Relaxed structures: Ti2Sn3S4Se6

In Ti2Sn3S4Se6, one Sn atom in 6 (next to 2 S and 4 Se) was replaced by Al or Ga. All runs used one cell of 30 atoms, in which the atoms and the lattice relaxed.

Ti2Sn3S4Se6 (P1), relaxed in rVV10 (our DFT code):
30
Lattice="-0.0001 7.4747 0.0002 2.2159 -0.0003 -8.6622 -11.3121 -1.8685 0.3616" pbc="T T T"
Se -7.447 0 -7.679
Se -7.447 3.737 -7.679
Se -2.232 0 -7.643
Se -2.232 3.738 -7.643
Sn -0.407 1.868 -6.791
Sn -0.407 5.606 -6.791
Se 1.474 -0.001 -6.318
Se 1.474 3.737 -6.318
S -4.995 1.869 -5.662
S -4.995 5.606 -5.662
Sn -3.233 0 -5.06
Sn -3.233 3.737 -5.06
S -1.476 1.868 -4.417
S -1.476 5.606 -4.417
S -7.708 0 -3.704
S -7.708 3.737 -3.704
Sn -5.987 1.868 -3.206
Sn -5.987 5.606 -3.205
Se -4.103 0 -2.472
Se -4.103 3.737 -2.472
Se -10.291 1.869 -2.207
Se -10.291 5.606 -2.207
Ti -8.678 0.001 -1.287
Ti -8.678 3.738 -1.287
S -1.527 1.869 -0.728
S -1.527 5.606 -0.728
Se -7.013 1.869 -0.611
Se -7.013 5.606 -0.611
Ti -0.053 0 -0.318
Ti -0.053 3.738 -0.318

Ti2Sn3S4Se6 (P1), relaxed in HSE06+D3(BJ) (our DFT code):
30
Lattice="-0.0055 7.2259 -0.0058 2.0988 0.0051 -8.4041 -10.977 -1.7985 0.2848" pbc="T T T"
Se -7.256 0.011 -7.495
Se -7.259 3.624 -7.497
Se -2.207 0.004 -7.426
Se -2.209 3.617 -7.429
Sn -0.433 1.81 -6.638
Sn -0.435 5.423 -6.641
Se 1.372 0.004 -6.078
Se 1.369 3.617 -6.081
S -4.864 1.812 -5.536
S -4.866 5.425 -5.538
Sn -3.154 0.006 -4.935
Sn -3.157 3.619 -4.938
S -1.459 1.814 -4.307
S -1.462 5.427 -4.31
S -7.494 0.007 -3.697
S -7.497 3.62 -3.7
Sn -5.823 1.815 -3.158
Sn -5.826 5.428 -3.161
Se -4.014 0.009 -2.434
Se -4.016 3.622 -2.436
Se -10.039 1.815 -2.211
Se -10.042 5.428 -2.214
Ti -8.436 0.008 -1.374
Ti -8.439 3.621 -1.377
Se -6.801 1.818 -0.657
S -1.534 1.802 -0.686
Se -6.804 5.431 -0.66
S -1.536 5.415 -0.689
Ti -0.025 0.001 -0.225
Ti -0.027 3.614 -0.228

Al substituting for Sn (next to 2 S and 4 Se) in Ti2Sn3S4Se6 (P1), 1 in 6, relaxed in rVV10 (our DFT code):
30
Lattice="-0.0063 7.3969 -0.0107 2.2265 0.0104 -8.5754 -11.2475 -1.8401 0.3912" pbc="T T T"
Se -2.135 -0.067 -7.584
Se -2.138 3.78 -7.586
Se -7.359 0.021 -7.538
Se -7.333 3.717 -7.544
Al -0.436 5.557 -6.771
Sn -0.396 1.859 -6.732
Se 1.397 3.812 -6.226
Se 1.393 7.305 -6.233
S -4.932 1.857 -5.622
S -4.964 5.555 -5.621
Sn -3.15 -0.012 -5.043
Sn -3.153 3.729 -5.044
S -1.359 5.56 -4.517
S -1.438 1.859 -4.356
S -7.675 0.011 -3.663
S -7.668 3.703 -3.659
Sn -5.908 1.855 -3.172
Sn -5.929 5.561 -3.164
Se -4.028 0.002 -2.44
Se -4.033 3.721 -2.444
Se -10.299 1.863 -2.14
Se -10.294 5.548 -2.147
Ti -8.654 0.02 -1.286
Ti -8.698 3.701 -1.306
S -1.507 1.846 -0.73
Se -6.971 1.861 -0.596
S -1.581 5.547 -0.612
Se -6.977 5.56 -0.593
Ti -0.079 -0.009 -0.188
Ti -0.089 3.714 -0.188

Al substituting for Sn (next to 2 S and 4 Se) in Ti2Sn3S4Se6 (P1), 1 in 6, relaxed in BEEF-vdW (VASP):
30
Lattice="-0.0044 7.3262 -0.0061 1.8114 0.0045 -9.0884 -11.5241 -1.8263 -0.2029" pbc="T T T"
Se -8.099 0.011 -8.655
Se -8.07 3.673 -8.668
Se -2.533 -0.069 -8.108
Se -2.534 3.738 -8.11
Sn -0.807 1.836 -7.294
Al -0.854 5.499 -7.309
Se 1.01 3.775 -6.788
Se 1.008 7.226 -6.792
S -5.247 1.834 -6.119
S -5.278 5.498 -6.118
Sn -3.481 -0.016 -5.553
Sn -3.485 3.689 -5.554
S -1.706 5.502 -5.037
S -1.775 1.838 -4.894
S -7.959 0.007 -4.217
S -7.953 3.664 -4.22
Sn -6.208 1.832 -3.693
Sn -6.227 5.505 -3.683
Se -4.36 -0.001 -2.94
Se -4.366 3.678 -2.945
Se -10.592 1.833 -2.757
Se -10.59 5.5 -2.761
Ti -8.933 0.008 -1.869
Ti -8.992 3.665 -1.929
Se -7.293 1.845 -1.124
Se -7.301 5.495 -1.118
S -1.553 1.83 -0.76
S -1.618 5.493 -0.666
Ti -0.125 -0.023 -0.246
Ti -0.127 3.686 -0.247

Al substituting for Sn (next to 2 S and 4 Se) in Ti2Sn3S4Se6 (P1), 1 in 6, relaxed in r2SCAN+D3(BJ) (our DFT code):
30
Lattice="-0.0056 7.2293 -0.0102 2.06 0.0098 -8.5593 -11.152 -1.7997 0.1967" pbc="T T T"
Se -7.445 0.02 -7.724
Se -7.428 3.632 -7.73
Se -2.241 -0.058 -7.59
Se -2.244 3.686 -7.594
Sn -0.537 1.817 -6.803
Al -0.561 5.432 -6.832
Se 1.228 3.711 -6.227
Se 1.225 7.156 -6.233
S -4.94 1.814 -5.671
S -4.969 5.429 -5.675
Sn -3.197 -0.011 -5.099
Sn -3.2 3.643 -5.102
S -1.46 5.433 -4.576
S -1.522 1.818 -4.438
S -7.616 0.01 -3.802
S -7.614 3.619 -3.805
Sn -5.893 1.814 -3.28
Sn -5.911 5.434 -3.277
Se -4.073 0.003 -2.553
Se -4.079 3.635 -2.558
Se -10.248 1.818 -2.283
Se -10.246 5.422 -2.289
Ti -8.608 0.012 -1.487
Ti -8.627 3.619 -1.507
Se -6.938 1.818 -0.769
Se -6.944 5.432 -0.767
S -1.531 1.805 -0.696
S -1.594 5.42 -0.591
Ti -0.079 -0.016 -0.135
Ti -0.084 3.633 -0.139

Al substituting for Sn (next to 2 S and 4 Se) in Ti2Sn3S4Se6 (P1), 1 in 6, relaxed in LDA (CP2K):
30
Lattice="-0.0062 7.1872 -0.0093 2.1832 0.0091 -8.2634 -10.871 -1.7877 0.4176" pbc="T T T"
Se -2.058 -0.06 -7.319
Se -2.06 3.667 -7.321
Se -7.057 0.018 -7.182
Se -7.035 3.611 -7.184
Al -0.376 5.399 -6.558
Sn -0.35 1.806 -6.517
Se 1.389 3.691 -5.958
Se 1.385 7.11 -5.966
S -4.763 1.804 -5.421
S -4.794 5.398 -5.421
Sn -3.023 -0.012 -4.851
Sn -3.027 3.622 -4.852
S -1.288 5.402 -4.325
S -1.357 1.806 -4.18
S -7.429 0.011 -3.524
S -7.424 3.599 -3.519
Sn -5.705 1.803 -3.027
Sn -5.724 5.403 -3.019
Se -3.879 0.002 -2.327
Se -3.884 3.614 -2.329
Se -9.968 5.389 -2.05
Se -9.974 1.813 -2.044
Ti -8.377 0.016 -1.211
Ti -8.403 3.594 -1.216
S -1.466 1.794 -0.719
S -1.537 5.389 -0.592
Se -6.725 1.808 -0.527
Se -6.729 5.403 -0.523
Ti -0.04 -0.008 -0.152
Ti -0.048 3.607 -0.153

Ga substituting for Sn (next to 2 S and 4 Se) in Ti2Sn3S4Se6 (P1), 1 in 6, relaxed in rVV10 (our DFT code):
30
Lattice="-0.0071 7.3721 -0.0097 2.2496 0.0091 -8.6235 -11.3428 -1.8328 0.3983" pbc="T T T"
Se -2.151 -0.089 -7.57
Se -7.417 0.017 -7.61
Se -7.418 3.707 -7.63
Se -2.151 3.794 -7.578
Sn -0.411 1.854 -6.799
Ga -0.475 5.541 -6.525
Se 1.426 3.781 -6.327
Se 1.419 7.298 -6.333
S -4.978 1.85 -5.632
S -4.993 5.539 -5.621
Sn -3.199 0.007 -5.025
Sn -3.207 3.7 -5.036
S -1.449 1.857 -4.389
S -1.449 5.539 -4.356
S -7.714 0.008 -3.672
S -7.726 3.698 -3.696
Sn -5.975 1.847 -3.169
Sn -5.973 5.548 -3.16
Se -4.077 0.019 -2.425
Se -4.099 3.693 -2.435
Se -10.339 1.841 -2.191
Se -10.341 5.546 -2.195
Ti -8.707 3.684 -1.352
Ti -8.753 0.011 -1.282
S -1.491 5.525 -0.845
S -1.521 1.84 -0.73
Se -7.028 1.861 -0.586
Se -7.04 5.535 -0.591
Ti -0.093 3.742 -0.272
Ti -0.093 7.314 -0.28

Ga substituting for Sn (next to 2 S and 4 Se) in Ti2Sn3S4Se6 (P1), 1 in 6, relaxed in BEEF-vdW (VASP):
30
Lattice="-0.0035 7.3348 -0.0036 1.8622 0.002 -9.1137 -11.6024 -1.8296 -0.1579" pbc="T T T"
Se -8.123 0.005 -8.677
Se -8.124 3.674 -8.704
Se -2.524 3.763 -8.052
Se -2.525 -0.091 -8.046
Sn -0.782 1.836 -7.32
Ga -0.866 5.503 -7.037
Se 1.056 3.762 -6.884
Se 1.051 7.247 -6.886
S -5.259 1.835 -6.085
S -5.271 5.505 -6.072
Sn -3.504 0.002 -5.485
Sn -3.509 3.674 -5.493
S -1.757 1.841 -4.891
S -1.76 5.504 -4.842
S -7.972 0.002 -4.19
S -7.982 3.673 -4.219
Sn -6.258 1.831 -3.653
Sn -6.255 5.514 -3.64
Se -4.387 0.012 -2.891
Se -4.411 3.668 -2.897
Se -10.601 1.824 -2.78
Se -10.602 5.514 -2.782
Ti -8.986 3.664 -1.918
Ti -9.029 0.002 -1.832
Se -7.34 1.847 -1.092
Se -7.344 5.496 -1.09
S -1.521 5.499 -0.928
S -1.564 1.832 -0.772
Ti -0.136 3.725 -0.351
Ti -0.136 7.275 -0.355

Ga substituting for Sn (next to 2 S and 4 Se) in Ti2Sn3S4Se6 (P1), 1 in 6, relaxed in r2SCAN+D3(BJ) (our DFT code):
30
Lattice="-0.0054 7.2297 -0.0085 2.0965 0.008 -8.5913 -11.2134 -1.8 0.2291" pbc="T T T"
Se -7.486 0.016 -7.753
Se -7.474 3.632 -7.772
Se -2.223 -0.085 -7.554
Se -2.225 3.712 -7.561
Sn -0.513 1.816 -6.84
Ga -0.585 5.432 -6.574
Se 1.258 3.708 -6.309
Se 1.254 7.155 -6.313
S -4.955 1.812 -5.665
S -4.969 5.43 -5.659
Sn -3.22 0.004 -5.061
Sn -3.227 3.626 -5.07
S -1.513 1.819 -4.45
S -1.517 5.43 -4.413
S -7.634 0.005 -3.789
S -7.643 3.622 -3.813
Sn -5.938 1.808 -3.266
Sn -5.939 5.437 -3.263
Se -4.105 0.014 -2.525
Se -4.124 3.621 -2.534
Se -10.243 1.804 -2.306
Se -10.246 5.436 -2.309
Ti -8.621 3.62 -1.506
Ti -8.656 0.01 -1.432
S -1.51 5.419 -0.799
Se -6.963 1.823 -0.744
S -1.55 1.805 -0.701
Se -6.972 5.426 -0.748
Ti -0.093 3.672 -0.239
Ti -0.094 7.172 -0.244

Ga substituting for Sn (next to 2 S and 4 Se) in Ti2Sn3S4Se6 (P1), 1 in 6, relaxed in HSE06+D3(BJ) (our DFT code):
30
Lattice="-0.0097 7.1275 -0.0063 2.1058 0.0042 -8.3981 -10.9619 -1.7675 0.2972" pbc="T T T"
Se -7.247 0.01 -7.471
Se -7.229 3.575 -7.492
Se -2.134 -0.071 -7.394
Se -2.132 3.649 -7.398
Sn -0.441 1.787 -6.655
Ga -0.509 5.352 -6.457
Se 1.34 3.641 -6.126
Se 1.332 7.052 -6.132
S -4.832 1.788 -5.528
S -4.854 5.353 -5.525
Sn -3.11 0 -4.924
Sn -3.117 3.578 -4.929
S -1.422 1.792 -4.29
S -1.421 5.353 -4.28
S -7.486 0.011 -3.682
S -7.491 3.572 -3.701
Sn -5.794 1.787 -3.151
Sn -5.803 5.362 -3.149
Se -3.985 0.012 -2.409
Se -4.001 3.576 -2.415
Se -10.04 1.79 -2.216
Se -10.041 5.366 -2.221
Ti -8.45 0.019 -1.362
Ti -8.431 3.575 -1.416
S -1.527 5.34 -0.757
S -1.544 1.775 -0.724
Se -6.785 1.809 -0.628
Se -6.801 5.365 -0.63
Ti -0.094 3.613 -0.223
Ti -0.097 7.088 -0.229

Ga substituting for Sn (next to 2 S and 4 Se) in Ti2Sn3S4Se6 (P1), 1 in 6, relaxed in LDA (CP2K):
30
Lattice="-0.0061 7.1925 -0.0088 2.2302 0.0085 -8.2883 -10.9094 -1.789 0.4703" pbc="T T T"
Se -2.029 -0.079 -7.282
Se -2.031 3.691 -7.289
Se -7.041 0.017 -7.182
Se -7.026 3.614 -7.194
Sn -0.323 1.806 -6.542
Ga -0.389 5.404 -6.31
Se 1.435 3.682 -6.026
Se 1.43 7.122 -6.031
S -4.769 1.804 -5.406
S -4.785 5.405 -5.401
Sn -3.034 0.005 -4.813
Sn -3.042 3.61 -4.823
S -1.337 1.811 -4.184
S -1.338 5.403 -4.163
S -7.433 0.007 -3.49
S -7.44 3.605 -3.515
Sn -5.731 1.801 -2.997
Sn -5.731 5.411 -2.997
Se -3.89 0.015 -2.292
Se -3.909 3.604 -2.302
Se -9.96 1.8 -2.042
Se -9.961 5.403 -2.043
Ti -8.421 0.02 -1.153
Ti -8.378 3.604 -1.21
S -1.448 5.39 -0.769
S -1.468 1.794 -0.702
Se -6.728 1.81 -0.488
Se -6.741 5.401 -0.499
Ti -0.044 3.65 -0.221
Ti -0.045 7.138 -0.228
